Relaxed structures: LiAlTaP3

In LiAlTaP3, every Al atom was replaced by Ga, In or Tl. Each began in the structure of LiAlTaP3, and the atoms and the lattice relaxed within its symmetry.

LiGaTaP3 (Ama2), held on the lattice of LiAlTaP3, relaxed in PBEsol:
{"group": "Ama2", "cell": {"a": 5.019, "b": 7.125, "c": 12.963}, "sites": [["Ga", "4b", 0.25, 0.324, 0.3484], ["Li", "4b", 0.25, 0.3037, 0.9963], ["P", "4b", 0.25, 0.1539, 0.8168], ["P", "4b", 0.25, 0.1607, 0.5046], ["P", "4b", 0.25, 0.1826, 0.1762], ["Ta", "4b", 0.25, 0.3395, 0.6576]]}
